Computed properties of MgHg2Zn3Te6 (P3m1)

The starting structure is that of ZnTe (P6_3mc), with 1/3 of the Zn replaced by Hg and 1/6 of the Zn replaced by Mg in one ordered arrangement.

r2SCAN: meta-GGA DFT (our DFT code), gave the structure
HSE06: hybrid DFT (VASP), at the r2SCAN geometry

Computing times, on virtual CPUs of a shared AMD EPYC server
Method | k-points | One run
r2SCAN (our DFT code) | 6×6×1 | 54 s on 1 CPU
r2SCAN+D4 (VASP) | 6×6×1 | not given
N12-SX (VASP) | 4×4×1 | not given
HSE06 (VASP) | 4×4×1 | not given
One run is the wall time to compute the 12-atom cell from scratch, at fixed geometry with those k-points, plus any analysis of its bands, orbitals and charges, which differs between methods.

Spin-orbit coupling is left out of the properties listed below, though the crystal holds Hg and Te. For the thermal conductivity, force constants were fitted to randomly displaced supercells, with k-meshes of their own, for the phonons' Boltzmann equation with three-phonon, four-phonon and isotope scattering. The crystal is perfect, ordered and at its 0 K volume, and conduction and scattering by electrons are left out. With r2SCAN or PBEsol, half of about 90 measured crystals came within a fifth and nine in ten within a factor of 2, not counting the softest and most anharmonic, for which no value is given. Heat that tunnels between modes is added, by Wigner's formula. A random alloy can conduct several times less than an ordered one, and tens of times less if its masses differ widely.

The crystal is trigonal (P3m1). Its primitive cell in POSCAR format:
MgHg2Zn3Te6
1.0
4.4585 0 0
-2.2292 3.8612 0
0 0 22.097
Mg Zn Te Hg
1 3 6 2
Direct
0 0 0.5031
0.6667 0.3333 0.0028
0 0 0.1607
0.6667 0.3333 0.6679
0.6667 0.3333 0.1235
0 0 0.2807
0.6667 0.3333 0.4583
0 0 0.6303
0.6667 0.3333 0.7878
0 0 0.9658
0.6667 0.3333 0.3309
0 0 0.8382

Band gap (eV): r2SCAN gives 0.73, HSE06 gives 1.14
Formation energy (eV/atom): r2SCAN gives −0.494
Volume per atom (Å³): r2SCAN gives 31.70
Mean lattice thermal conductivity at 300 K (W/(m K)): r2SCAN gives 1.97

In r2SCAN the gap is direct; the valence edge is mainly Te p; the conduction edge is mainly Hg s, Zn s and Te s. The machine-learned potential PET-OMAD-S+D3(BJ) disagrees on the formation energy, giving −0.272 eV/atom. PBEsol in our DFT code disagrees on the band gap, giving 0.31 eV.

At 0 K, r2SCAN finds no imaginary vibration at the zone centre, though the machine-learned potential PET-OMAD-S+D3(BJ) finds a vibration that is very soft or unstable.